Relaxed structures: Cr

In pure Cr, every Cr atom was replaced by Ti, Nb or W. Each began in the structure of Cr, and the atoms and the lattice relaxed within its symmetry.

Cr (Im-3m), relaxed in AM05 (SIESTA):
{"group": "Im-3m", "cell": {"a": 2.814}, "sites": [["Cr", "2a", 0, 0, 0]]}
